Computed properties of NbWSe4 (P-3m1)

NbWSe4 was derived from NbWS4 (P-3m1; itself made from WS2 by substitution) by replacing S by Se.

How was it computed?
rev-vdW-DF2: plane-wave DFT (VASP), gave the structure

Computing times, on virtual CPUs of a shared server
Method | k-points | One run
rev-vdW-DF2 (VASP) | 11×11×1 | 4.2 min on 6 CPUs
SCAN (VASP) | 11×11×1 | 31 min on 2 CPUs
One run is the wall time to compute the 12-atom cell from scratch, at fixed geometry with those k-points, plus any analysis of its bands, orbitals and charges, which differs between methods.

The density of states is a broadened average over interpolated bands, and can be 20% or more from the value at the Fermi level itself.

What does the calculation predict?
Property | rev-vdW-DF2
Formation energy (eV/atom) | −0.699
Volume per atom (Å³) | 21.29
Density of states within 0.4 eV of E_F (states/eV per atom) | 0.39

It has no band gap in rev-vdW-DF2, and the states at the Fermi level are mainly Nb d and Se p. The tight-binding model GFN1-xTB disagrees on the volume per atom, giving 18.31 Å³.

Where are the atoms?
The crystal is trigonal (P-3m1). Its primitive cell in POSCAR format:
NbWSe4
1.0
-1.6868 2.9216 0
-1.6868 -2.9216 0
0 0 25.9242
Se Nb W
8 2 2
Direct
0.3333 0.6667 0.3085
0.6667 0.3333 0.0608
0.3333 0.6667 0.4405
0.6667 0.3333 0.1889
0.3333 0.6667 0.8111
0.6667 0.3333 0.5595
0.3333 0.6667 0.9392
0.6667 0.3333 0.6915
0.6667 0.3333 0.3746
0.3333 0.6667 0.6254
0.3333 0.6667 0.1249
0.6667 0.3333 0.8751